Relaxed structures: EuCrO4

Films of EuCrO4 with (100) faces were cut to different thicknesses. Each has the bulk's composition, and bare surfaces. The in-plane lattice was held at the bulk's, and all atoms relaxed.

The (100) surface of EuCrO4 (I41/amd), 3.6 Å film, spin-polarized, relaxed in PBEsol:
12
Lattice="7.2927 0 0 0 6.3025 0 0 0 15.6231" pbc="T T F"
O 3.646 5.306 6.54
O 0 5.723 6.54
Cr 3.646 0.042 7.812
O 2.344 1.115 7.812
O 4.949 1.115 7.812
Eu 0 1.435 7.812
Eu 3.646 3.292 7.812
O 1.303 3.612 7.812
O 5.99 3.612 7.812
Cr 0 4.685 7.812
O 3.646 5.306 9.083
O 0 5.723 9.083

The (100) surface of EuCrO4 (I41/amd), 3.6 Å film, spin-polarized, relaxed in r2SCAN:
12
Lattice="7.3284 0 0 0 6.3712 0 0 0 15.6231" pbc="T T F"
O 3.664 5.395 6.537
O 0 5.754 6.537
Cr 3.664 0.048 7.812
O 2.362 1.117 7.812
O 4.966 1.117 7.812
Eu 0 1.453 7.812
Eu 3.664 3.326 7.812
O 1.302 3.661 7.812
O 6.026 3.661 7.812
Cr 0 4.73 7.812
O 3.664 5.395 9.086
O 0 5.754 9.086

The (100) surface of EuCrO4 (I41/amd), 7.3 Å film, spin-polarized, relaxed in PBEsol:
24
Lattice="7.2927 0 0 0 6.3025 0 0 0 19.2695" pbc="T T F"
O 3.646 5.24 6.528
O 0 5.79 6.528
O 2.34 1.059 7.71
O 4.953 1.059 7.71
O 1.307 3.668 7.71
O 5.986 3.668 7.71
Cr 3.646 0.004 7.752
Cr 0 4.723 7.752
Eu 0 1.547 7.898
Eu 3.646 3.18 7.898
O 3.646 5.308 9.115
O 0 5.722 9.115
O 0 2.156 10.155
O 3.646 2.571 10.155
Eu 0 0.028 11.372
Eu 3.646 4.699 11.372
Cr 3.646 1.572 11.518
Cr 0 3.155 11.518
O 2.34 0.517 11.559
O 4.953 0.517 11.559
O 1.307 4.21 11.559
O 5.986 4.21 11.559
O 0 2.088 12.741
O 3.646 2.639 12.741

The (100) surface of EuCrO4 (I41/amd), 7.3 Å film, spin-polarized, relaxed in r2SCAN:
24
Lattice="7.3284 0 0 0 6.3712 0 0 0 19.2695" pbc="T T F"
O 3.664 5.324 6.517
O 0 5.826 6.517
Cr 3.664 0.007 7.744
O 2.359 1.06 7.706
O 4.97 1.06 7.706
O 1.305 3.718 7.706
O 6.023 3.718 7.706
Cr 0 4.771 7.744
Eu 0 1.563 7.883
Eu 3.664 3.216 7.883
O 3.664 5.379 9.102
O 0 5.771 9.102
O 0 2.193 10.167
O 3.664 2.585 10.167
Eu 0 0.03 11.387
Eu 3.664 4.748 11.387
Cr 3.664 1.585 11.525
Cr 0 3.193 11.525
O 2.359 0.533 11.564
O 4.97 0.533 11.564
O 1.305 4.245 11.564
O 6.023 4.245 11.564
O 0 2.138 12.752
O 3.664 2.64 12.752

The (100) surface of EuCrO4 (I41/amd), 10.9 Å film, spin-polarized, relaxed in PBEsol:
36
Lattice="7.2927 0 0 0 6.3025 0 0 0 22.9158" pbc="T T F"
O 3.646 5.25 6.526
O 0 5.78 6.526
Cr 3.646 0.018 7.746
O 2.341 1.07 7.699
O 4.952 1.07 7.699
O 1.306 3.657 7.699
O 5.987 3.657 7.699
Cr 0 4.709 7.746
Eu 0 1.526 7.9
Eu 3.646 3.201 7.9
O 3.646 5.341 9.107
O 0 5.688 9.107
O 0 2.088 10.143
O 3.646 2.639 10.143
O 2.332 0.563 11.458
O 4.961 0.563 11.458
Cr 3.646 1.594 11.458
Cr 0 3.133 11.458
O 1.315 4.164 11.458
O 5.978 4.164 11.458
Eu 3.646 4.76 11.458
Eu 0 6.269 11.458
O 0 2.088 12.773
O 3.646 2.639 12.773
O 3.646 5.341 13.809
O 0 5.688 13.809
Eu 0 1.526 15.016
Eu 3.646 3.201 15.016
Cr 3.646 0.018 15.17
O 2.341 1.07 15.217
O 4.952 1.07 15.217
O 1.306 3.657 15.217
O 5.987 3.657 15.217
Cr 0 4.709 15.17
O 3.646 5.25 16.39
O 0 5.78 16.39

The (100) surface of EuCrO4 (I41/amd), 10.9 Å film, spin-polarized, relaxed in r2SCAN:
36
Lattice="7.3284 0 0 0 6.3712 0 0 0 22.9158" pbc="T T F"
O 3.664 5.334 6.501
O 0 5.816 6.501
Cr 3.664 0.019 7.726
O 2.359 1.066 7.679
O 4.969 1.066 7.679
O 1.305 3.712 7.679
O 6.023 3.712 7.679
Cr 0 4.76 7.726
Eu 0 1.549 7.883
Eu 3.664 3.229 7.883
O 3.664 5.418 9.083
O 0 5.731 9.083
O 0 2.118 10.139
O 3.664 2.66 10.139
O 2.348 0.575 11.458
O 4.981 0.575 11.458
Cr 3.664 1.609 11.458
Cr 0 3.17 11.458
O 1.316 4.203 11.458
O 6.012 4.203 11.458
Eu 3.664 4.806 11.458
Eu 0 6.344 11.458
O 0 2.118 12.776
O 3.664 2.66 12.776
O 3.664 5.418 13.833
O 0 5.731 13.833
Eu 0 1.549 15.033
Eu 3.664 3.229 15.033
Cr 3.664 0.019 15.19
O 2.359 1.066 15.237
O 4.969 1.066 15.237
O 1.305 3.712 15.237
O 6.023 3.712 15.237
Cr 0 4.76 15.19
O 3.664 5.334 16.415
O 0 5.816 16.415
